Trigonal Ba2AgAs from first principles

This crystal was built from Ba2AgP (R-3m) by replacing P by As.

How was it computed?
r2SCAN: meta-GGA DFT (VASP), gave the structure
HSE06: hybrid DFT (VASP), at the r2SCAN geometry

Computing times, on virtual CPUs of a shared Intel Xeon server
Method | k-points | One run
r2SCAN (VASP) | 8×8×8 | not given
rSCAN (GPAW) | 8×8×8 | 6.3 min on 4 CPUs
B1WC (VASP) | 4×4×4 | not given
HSE06 (VASP) | 4×4×4 | not given
One run is the wall time to compute the 4-atom cell from scratch, at fixed geometry with those k-points, plus any analysis of its bands, orbitals and charges, which differs between methods.

A mobility here is the drift mobility that phonons alone allow, with no impurities, defects or alloy disorder; a Hall mobility can be 0.6 to 2 times that. It is from the Boltzmann equation at the r2SCAN geometry, with bands fitted to a separate HSE06 run and spin–orbit coupling added. The phonons and couplings are PBEsol's, as the program for them takes no meta-GGA. The phonons are adjusted to match the speeds of sound and zone-centre vibrations of r2SCAN (VASP), and PBEsol's permittivity is lowered by a rule tuned to measured ones. In tests with r2SCAN the mobility was 0.7 to 1.2 times the highest measured one for the purest crystals (Si, Ge, GaAs and InP). Across 33 crystals this ratio was typically 1.3, as it was with PBEsol, and between 0.8 and 5 in four cases out of five. A change of under about 10% can be numerical.

Where are the atoms?
data_Ba2AgAs
_symmetry_space_group_name_H-M 'R-3m'
_symmetry_Int_Tables_number 166
_cell_length_a 4.818
_cell_length_b 4.818
_cell_length_c 23.898
_cell_angle_alpha 90
_cell_angle_beta 90
_cell_angle_gamma 120
loop_
_atom_site_label
_atom_site_fract_x
_atom_site_fract_y
_atom_site_fract_z
As1 0 0 0.5
Ag1 0 0 0
Ba1 0 0 0.2381

What does the calculation predict?
Property | r2SCAN | HSE06
Band gap (eV) | 0.88 | 1.14
Formation energy (eV/atom) | −0.838 | n/a
Volume per atom (Å³) | 40.03 | n/a
Electron mobility at 300 K (mean over directions), in cm²/(V s) | 124 | n/a

In r2SCAN the gap is indirect; the valence edge is mainly As p. HLE16 in the program VASP disagrees on the band gap, giving 1.45 eV. PBEsol in the program Quantum ESPRESSO disagrees on the formation energy, giving −0.628 eV/atom.

What is known of its stability?
At 0 K, r2SCAN finds no imaginary vibration at the zone centre.